Computed properties of PbBiSbTe4 (P21/m)

PbBiSbTe4 was modelled from GeBi2Te4 (R-3m) by replacing 50% of the Bi by Sb in an ordered pattern, then replacing Ge by Pb.

How was it computed?
We optimised the atoms and lattice with plane-wave r2SCAN+rVV10 in VASP, keeping the symmetry. We then ran the hybrid HSE06 (VASP) on the result. For comparison we relaxed it with rev-vdW-DF2 (Quantum ESPRESSO).

Computing times, on virtual CPUs of a shared Intel Xeon server
Method | k-points | One run
r2SCAN+rVV10 (VASP) | 6×4×2 | not given
rev-vdW-DF2 (Quantum ESPRESSO) | 6×4×2 | 5.6 min on 16 CPUs
GLLB-SC (GPAW) | 6×4×2 | not given
mTASK (VASP) | 6×4×2 | not given
r2SCANh (VASP) | 4×2×1 | not given
HSE06 (VASP) | 4×2×1 | not given
One run is the wall time to compute the 14-atom cell from scratch, at fixed geometry with those k-points, plus any analysis of its bands, orbitals and charges, which differs between methods.

Spin-orbit coupling is left out of the properties listed below, though the crystal holds Bi, Pb, Sb and Te.

Where are the atoms?
The crystal is monoclinic (P21/m). Its primitive cell in POSCAR format:
PbBiSbTe4
1.0
-2.204 -3.8174 0
-6.6145 3.8189 -0.002
2.2014 -1.271 -14.2147
Pb Te Sb Bi
2 8 2 2
Direct
0 0.0016 0.0055
0.5 0.4984 0.9945
0 0.8763 0.6041
0.5 0.3617 0.6044
0 0.1383 0.3956
0.5 0.6237 0.3959
0 0.7084 0.1375
0.5 0.2169 0.1402
0 0.2831 0.8598
0.5 0.7916 0.8625
0.5 0.0757 0.7183
0 0.4243 0.2817
0 0.5745 0.7239
0.5 0.9255 0.2761

What does the calculation predict?
Method | Band gap (eV) | Formation energy (eV/atom) | Volume per atom (Å³) | Harmonic-mean electron mass (m_e)
r2SCAN+rVV10 | 0.65 | −0.279 | 34.18 | 0.138
HSE06 | 0.81 | n/a | n/a | n/a
rev-vdW-DF2 | 0.31 | −0.233 | 34.03 | n/a

In r2SCAN+rVV10 the gap is direct; the valence edge is mainly Te p; the conduction edge is mainly Te s, Bi p and Sb p. mTASK in the program VASP disagrees on the band gap, giving 1.08 eV.

What has been measured?
A sample of this composition has been made, with a cell that fits R-3m (Aghazade, 2020).